Computed properties of MoRhCo6 (P4/mmm)

MoRhCo6 was modelled from TaIrCo6 (P4/mmm; itself made from IrCo3 by substitution) by replacing Ta by Mo, then replacing Ir by Rh.

VASP relaxed the cell in PBEsol, with PBE PAW potentials (Co, Mo_sv, Rh_pv), a 450 eV cutoff, Gaussian smearing of 0.1 eV. A copy was also relaxed with the machine-learned potential PET-OMat-S and OFR2 (VASP).

Computing times, on virtual CPUs of a shared AMD EPYC server
Method | k-points | One run
PBEsol (VASP) | 11×11×6 | not given
OFR2 (VASP) | 11×11×6 | not given
PET-OMat-S | n/a | under 1 s on 1 CPU
PBEsol+DMFT (w2dynamics) | 14×14×6 | 19 min on 16 CPUs
One run is the wall time to compute the 8-atom cell from scratch, at fixed geometry with those k-points, plus any analysis of its bands, orbitals and charges, which differs between methods. DMFT's k-points and times are for primitive cells, which can have fewer atoms, and one run covers its bands and all the iterations of its loop.

OFR2 is an orbital-free form of r2SCAN, made for metals, which takes the density's Laplacian in place of the kinetic energy density. The density of states is a broadened average over interpolated bands, and can be 20% or more from the value at the Fermi level itself. The spins were started parallel, and another order may lie lower.

{"space_group": "P4/mmm (No. 123)", "abc_angstrom": [3.544, 3.544, 7.107], "angles": [90, 90, 90], "sites": [["Co", "4i", 0, 0.5, 0.2489], ["Co", "1c", 0.5, 0.5, 0], ["Co", "1d", 0.5, 0.5, 0.5], ["Mo", "1a", 0, 0, 0], ["Rh", "1b", 0, 0, 0.5]]}

Property | PBEsol | PET-OMat-S | OFR2
Formation energy (eV/atom) | 0.045 | 0.059 | 0.076
Spin moment per atom (μB) | 0.74 | n/a | 0.86
Volume per atom (Å³) | 11.16 | 11.63 | 11.23
Bulk modulus (GPa) | n/a | 161 | n/a
Density of states at E_F (states/eV per atom) | 1.27 | n/a | 1.10

It has no band gap in PBEsol, and the states at the Fermi level are mainly Co d. In Quantum ESPRESSO, PBEsol gives a spin moment per atom of 0.82 μB. Local-orbital LDA in the program SIESTA disagrees on the spin moment per atom, giving 0.50 μB. Dynamical mean-field theory (PBEsol+DMFT in w2dynamics; U = 7.3 eV and J = 0.88 eV on Co d; U = 3.2 eV and J = 0.53 eV on Mo d; U = 4.5 eV and J = 0.67 eV on Rh d) describes the paramagnet at 600 K. Such results depend on U and J. The paramagnet is a Fermi liquid. It has a mass enhancement of 1.7 and no large unscreened d moment.

At 0 K, PET-OMat-S finds no imaginary vibration in a supercell of 32 atoms. In PBEsol it is unstable against its elements.